Relaxed structures: SrHf2N3

In SrHf2N3, one N atom in 15 (4-fold site) was replaced by F, P or Cl. All runs used one cell of 30 atoms, in which the atoms and the lattice relaxed.

SrHf2N3 (C2/m), relaxed in r2SCAN:
{"group": "C2/m", "cell": {"a": 5.681, "b": 11.118, "c": 3.566, "beta": 128.87}, "sites": [["Hf", "4g", 0, 0.3143, 0], ["N", "2b", 0, 0.5, 0], ["N", "4h", 0, 0.2055, 0.5], ["Sr", "2a", 0, 0, 0]]}

SrHf2N3 (C2/m), relaxed in PBEsol:
{"group": "C2/m", "cell": {"a": 5.642, "b": 11.071, "c": 3.531, "beta": 128.73}, "sites": [["Hf", "4g", 0, 0.314, 0], ["N", "2b", 0, 0.5, 0], ["N", "4h", 0, 0.2039, 0.5], ["Sr", "2a", 0, 0, 0]]}

F substituting for N (4-fold site) in SrHf2N3 (C2/m), 1 in 15, relaxed in r2SCAN:
30
Lattice="-5.363 -2.2017 -5.6078 -5.363 -2.2017 5.6078 -7.1512 4.4047 0" pbc="T T T"
Sr -12.5 2.198 -5.599
Hf -7.18 -0.021 -3.454
Hf -10.727 0.08 -3.499
N -7.15 -2.201 -3.334
N -10.738 2.184 -3.287
N -12.51 -0.016 -2.349
N -8.958 -0.021 -2.289
N -5.363 0 -2.301
Hf -5.394 -2.204 -2.05
Hf -8.939 2.203 -2.051
Hf -8.986 -2.208 -1.912
Sr -14.302 0.001 0.032
Sr -10.74 0.006 0.009
Sr -7.226 0.019 -0.017
Sr -3.501 -0.018 -0.017
N -12.5 2.128 0.007
N -8.939 2.203 -0.004
N -5.378 2.277 0.007
N -12.606 -2.178 0.067
N -8.846 -2.224 0.067
F -5.363 0 1.583
Hf -12.513 2.123 2.109
Hf -8.939 2.203 2.094
Hf -8.909 -2.18 2.154
N -12.502 0.02 2.32
N -8.939 0 2.274
N -7.131 -2.18 3.318
N -10.731 2.219 3.259
Hf -10.695 0.003 3.557
Hf -7.103 0.007 3.696

F substituting for N (4-fold site) in SrHf2N3 (C2/m), 1 in 15, relaxed in PBEsol:
30
Lattice="-5.3041 -2.1916 -5.5843 -5.3041 -2.1916 5.5843 -7.0732 4.3858 0" pbc="T T T"
Sr -12.362 2.19 -5.578
Hf -10.612 0.083 -3.486
Hf -7.101 -0.015 -3.439
N -7.077 -2.19 -3.338
N -10.621 2.179 -3.295
N -12.369 -0.017 -2.313
N -8.867 -0.023 -2.26
N -5.304 0.001 -2.273
Hf -5.338 -2.192 -2.046
Hf -8.841 2.194 -2.046
Hf -8.861 -2.199 -1.915
Sr -14.145 0.002 0.032
Sr -10.624 0.006 0.006
Sr -7.15 0.022 -0.017
Sr -3.459 -0.02 -0.017
N -12.362 2.124 0.009
N -8.841 2.194 -0.005
N -5.32 2.264 0.009
N -12.47 -2.168 0.063
N -8.747 -2.213 0.063
F -5.304 0.001 1.592
Hf -8.812 -2.176 2.145
Hf -12.374 2.113 2.098
Hf -8.841 2.194 2.088
N -8.836 0 2.246
N -12.365 0.017 2.289
N -7.046 -2.167 3.325
N -10.617 2.213 3.272
Hf -10.575 0.002 3.538
Hf -7.052 0.009 3.67

P substituting for N (4-fold site) in SrHf2N3 (C2/m), 1 in 15, relaxed in r2SCAN:
30
Lattice="-5.4313 -2.2543 -5.5781 -5.4313 -2.2543 5.5781 -7.2403 4.5054 0" pbc="T T T"
Hf -7.232 -0.004 -3.469
Hf -10.864 0.165 -3.509
N -7.215 -2.249 -3.275
N -10.876 2.317 -3.203
N -12.702 0.02 -2.318
N -9.04 0.028 -2.287
N -5.431 -0.001 -2.237
Hf -8.956 -2.267 -2.046
Hf -12.691 2.237 -2.035
Hf -9.051 2.252 -2.045
Sr -7.385 0.002 -0.062
Sr -3.477 -0.004 -0.062
Sr -10.832 -4.424 -0.028
N -9.053 -2.263 0.034
N -12.671 -2.247 0.034
Sr -10.893 -0.086 -0.028
Sr -14.482 -0.003 -0.01
N -12.679 2.034 0
N -9.051 2.252 0.005
N -5.423 2.469 0
P -5.431 -0.001 1.986
Hf -9.061 -2.252 2.109
Hf -12.669 2.084 2.069
Hf -9.051 2.252 2.075
N -9.078 -0.007 2.303
N -12.657 -0.068 2.375
N -7.253 -2.284 3.291
N -10.831 2.229 3.26
Hf -10.842 0.012 3.543
Hf -7.337 0.011 3.532

P substituting for N (4-fold site) in SrHf2N3 (C2/m), 1 in 15, relaxed in PBEsol:
30
Lattice="-5.3731 -2.2411 -5.5569 -5.3731 -2.2411 5.5569 -7.1631 4.4798 0" pbc="T T T"
Hf -7.158 -0.008 -3.454
Hf -10.75 0.168 -3.489
N -7.139 -2.239 -3.278
N -10.758 2.307 -3.218
N -12.561 0.015 -2.285
N -8.95 0.022 -2.264
N -5.373 -0.001 -2.216
Hf -8.866 -2.254 -2.036
Hf -5.39 -2.248 -2.031
Hf -8.954 2.239 -2.043
Sr -7.318 0.006 -0.065
Sr -3.428 -0.008 -0.065
Sr -10.71 -4.41 -0.023
N -12.535 -2.238 0.033
N -8.957 -2.245 0.033
Sr -10.781 -0.074 -0.023
Sr -14.327 -0.002 -0.007
N -12.543 2.031 0.002
N -8.954 2.239 0.005
N -5.366 2.447 0.002
P -5.373 -0.001 1.949
Hf -8.961 -2.234 2.103
Hf -12.532 2.069 2.068
Hf -8.954 2.239 2.072
N -12.523 -0.07 2.339
N -8.979 -0.003 2.279
N -7.169 -2.264 3.293
N -10.721 2.222 3.272
Hf -10.728 0.005 3.526
Hf -7.252 0.011 3.521

Cl substituting for N (4-fold site) in SrHf2N3 (C2/m), 1 in 15, relaxed in r2SCAN:
30
Lattice="-5.4119 -2.2361 -5.5854 -5.4119 -2.2361 5.5854 -7.2177 4.4767 0" pbc="T T T"
Hf -10.834 0.177 -3.456
Hf -7.253 -0.03 -3.444
N -7.222 -2.23 -3.299
N -10.847 2.287 -3.224
N -12.645 0.028 -2.331
N -9.042 0.018 -2.273
N -5.412 0.001 -2.302
Hf -9.123 -2.25 -1.957
Hf -5.458 -2.233 -2.018
Hf -9.021 2.24 -2.038
Sr -7.504 0.007 -0.072
Sr -3.321 -0.004 -0.072
Sr -17.966 0.035 0.002
Sr -14.433 0.004 -0.004
Sr -10.9 -0.027 0.002
N -12.627 2.035 0.011
N -9.021 2.24 0.006
N -5.415 2.444 0.011
N -8.953 -2.265 0.052
N -12.695 -2.205 0.052
Cl -5.412 0.001 1.57
Hf -8.984 -2.203 2.142
Hf -12.621 2.067 2.129
Hf -9.021 2.24 2.103
N -9.014 -0.004 2.287
N -12.607 -0.044 2.361
N -7.195 -2.251 3.312
N -10.81 2.215 3.255
Hf -10.779 -0.001 3.567
Hf -7.114 0.017 3.629

Cl substituting for N (4-fold site) in SrHf2N3 (C2/m), 1 in 15, relaxed in PBEsol:
30
Lattice="-5.3434 -2.2244 -5.5614 -5.3434 -2.2244 5.5614 -7.1266 4.454 0" pbc="T T T"
Hf -7.166 -0.024 -3.433
Hf -10.696 0.182 -3.445
N -7.134 -2.222 -3.293
N -10.707 2.282 -3.249
N -12.474 0.023 -2.289
N -5.344 0.002 -2.278
N -8.939 0.01 -2.234
Hf -8.97 -2.237 -1.967
Hf -5.385 -2.214 -2.018
Hf -8.907 2.229 -2.032
Sr -7.39 0.01 -0.07
Sr -3.298 -0.007 -0.07
Sr -10.615 -4.416 -0.003
N -12.529 -2.198 0.043
N -8.846 -2.247 0.043
Sr -14.251 0.004 -0.001
Sr -10.759 -0.03 -0.003
N -12.468 2.049 0.014
N -8.907 2.229 0.012
N -5.346 2.408 0.014
Cl -5.344 0.002 1.602
Hf -8.865 -2.198 2.128
Hf -12.462 2.05 2.116
Hf -8.907 2.229 2.096
N -12.451 -0.05 2.312
N -8.898 0.001 2.268
N -7.092 -2.231 3.327
N -10.684 2.21 3.272
Hf -10.647 -0.007 3.543
Hf -7.061 0.016 3.594
